Sc3GaBAl3N8 (Pm)

This crystal was derived from In3Ga2Al3N8 (Pm; itself made from AlN by substitution) by replacing In by Sc, then replacing 50% of the Ga by B in an ordered pattern.

Method
The geometry is from r2SCAN (VASP, 520 eV cutoff) under symmetry constraints. Single-point runs followed with the hybrid HSE06 (VASP). Values from PBEsol (Quantum ESPRESSO) follow a separate relaxation.

Computing times, on virtual CPUs of a shared Intel Xeon server
Method | k-points | One run
r2SCAN (VASP) | 4×7×3 | not given
PBEsol (Quantum ESPRESSO) | 4×7×3 | 2.4 min on 6 CPUs
mBJ (VASP) | 4×7×3 | not given
HSE06 (VASP) | 2×4×2 | not given
One run is the wall time to compute the 16-atom cell from scratch, at fixed geometry with those k-points, plus any analysis of its bands, orbitals and charges, which differs between methods.

A machine-learned potential finds that this structure, once disturbed, distorts and gains at least 57 meV per atom.

Structure
Monoclinic, Pm (No. 6), with a = 5.659 Å, b = 3.272 Å, c = 9.960 Å, β = 90.6°
N 1b (0.168, 1/2, 0.524), 1a (0.343, 0, 0.805), 1b (0.144, 1/2, 0.073), 1a (0.375, 0, 0.335), 1a (0.628, 0, 0.555), 1b (0.812, 1/2, 0.802), 1a (0.690, 0, 0.054), 1b (0.809, 1/2, 0.317)
Al 1a (0.654, 0, 0.751), 1b (0.808, 1/2, 0.502), 1b (0.837, 1/2, 0.999)
B 1a (0.384, 0, 0.481)
Ga 1a (0.681, 0, 0.248)
Sc 1b (0.169, 1/2, 0.733), 1b (0.170, 1/2, 0.292), 1a (0.328, 0, 0.010)

Properties
Band gap (eV): r2SCAN gives 2.72, HSE06 gives 3.38, PBEsol gives 2.40
Formation energy (eV/atom): r2SCAN gives −1.365, PBEsol gives −1.252
Volume per atom (Å³): r2SCAN gives 11.53, PBEsol gives 11.38
Harmonic-mean electron mass (m_e): r2SCAN gives 0.320, PBEsol gives 0.324

In r2SCAN the gap is indirect; the valence edge is mainly N p.

Stability
At 0 K, the machine-learned potential PET-OMat-S finds it unstable, with imaginary vibration at the zone centre (down to 387i cm⁻¹).